Relaxed structures: MgZn3O4

The amount of Li in MgZn3O4 was varied, by putting it in place of one Mg atom (site 1 of 2) in cells of 48 and 32 atoms. In each cell the atoms and the lattice relaxed.

Li substituting for Mg (site 1 of 2) in MgZn3O4 (P3m1), 16.7% Li, spin-polarized, relaxed in PBEsol (VASP):
{"group": "P31m", "cell": {"a": 5.611, "c": 20.742}, "sites": [["Li", "1a", 0, 0, 0.9999], ["Mg", "1a", 0, 0, 0.2462], ["Mg", "2b", "1/3", "2/3", 0.2467], ["Mg", "2b", "1/3", "2/3", 0.9996], ["O", "1a", 0, 0, 0.0971], ["O", "1a", 0, 0, 0.3428], ["O", "1a", 0, 0, 0.5945], ["O", "1a", 0, 0, 0.8451], ["O", "2b", "1/3", "2/3", 0.0966], ["O", "2b", "1/3", "2/3", 0.3432], ["O", "2b", "1/3", "2/3", 0.5943], ["O", "2b", "1/3", "2/3", 0.8464], ["O", "3c", 0, 0.3331, 0.4689], ["O", "3c", 0, 0.334, 0.2202], ["O", "3c", 0, 0.3341, 0.7201], ["O", "3c", 0, 0.3354, 0.9723], ["Zn", "1a", 0, 0, 0.4989], ["Zn", "1a", 0, 0, 0.751], ["Zn", "2b", "1/3", "2/3", 0.4987], ["Zn", "2b", "1/3", "2/3", 0.7522], ["Zn", "3c", 0, 0.3296, 0.124], ["Zn", "3c", 0, 0.3298, 0.8804], ["Zn", "3c", 0, 0.333, 0.3728], ["Zn", "3c", 0, 0.3338, 0.625]]}
